Computed properties of TiCoSn (Pnma)

The starting structure is a calculated one from the Alexandria database (agm003609575).

r2SCAN: meta-GGA DFT (our DFT code), gave the structure
HSE06: hybrid DFT (our DFT code), at the r2SCAN geometry
PBEsol: plane-wave DFT (our DFT code), relaxed for itself
SevenNet-l3i5: machine-learned potential, relaxed for itself

Computing times, on virtual CPUs of a shared AMD EPYC server
Method | k-points | One run
r2SCAN (our DFT code) | 4×7×5 | 82 s on 1 CPU
r2SCAN (VASP) | 4×7×5 | not given
PBEsol (our DFT code) | 4×7×5 | 56 s on 1 CPU
r2SCAN+rVV10 (our DFT code) | 4×7×5 | 48 s on 1 CPU
HSE06 (our DFT code) | 4×7×5 | 88 s on 6 CPUs
HISS (our DFT code) | 4×7×5 | 98 s on 6 CPUs
SevenNet-l3i5 | n/a | under 1 s on 1 CPU
One run is the wall time to compute the 12-atom cell from scratch, at fixed geometry with those k-points, plus any analysis of its bands, orbitals and charges, which differs between methods.

The properties listed below are for a state with no moment on Co. HSE06 tends to make a metal's bands too wide and its moments too large, so a GGA is often nearer to measurement. The density of states is a broadened average over interpolated bands, and can be 20% or more from the value at the Fermi level itself.

data_TiCoSn
_symmetry_space_group_name_H-M 'Pnma'
_symmetry_Int_Tables_number 62
_cell_length_a 8.313
_cell_length_b 4.097
_cell_length_c 5.93
_cell_angle_alpha 90
_cell_angle_beta 90
_cell_angle_gamma 90
loop_
_atom_site_label
_atom_site_fract_x
_atom_site_fract_y
_atom_site_fract_z
Ti1 0.1409 0.25 0.2328
Co1 0.3864 0.25 0.4932
Sn1 0.1161 0.25 0.7172

Formation energy (eV/atom): r2SCAN gives −0.292, PBEsol gives −0.398, SevenNet-l3i5 gives −0.462
Volume per atom (Å³): r2SCAN gives 16.83, PBEsol gives 16.49, SevenNet-l3i5 gives 16.78
Bulk modulus (GPa): PBEsol gives 133, SevenNet-l3i5 gives 124
Density of states within 0.4 eV of E_F (states/eV per atom): r2SCAN gives 0.53, HSE06 gives 0.36, PBEsol gives 0.57
Shear modulus (GPa): PBEsol gives 60, SevenNet-l3i5 gives 40
Debye temperature from elasticity (K): PBEsol gives 368, SevenNet-l3i5 gives 302
Highest phonon at Γ (cm⁻¹): PBEsol gives 284, SevenNet-l3i5 gives 268

It has no band gap in r2SCAN, and the states at the Fermi level are mainly Co d and Ti d. It has none in HSE06 or HISS either.

At 0 K, PBEsol finds no imaginary vibration at the zone centre.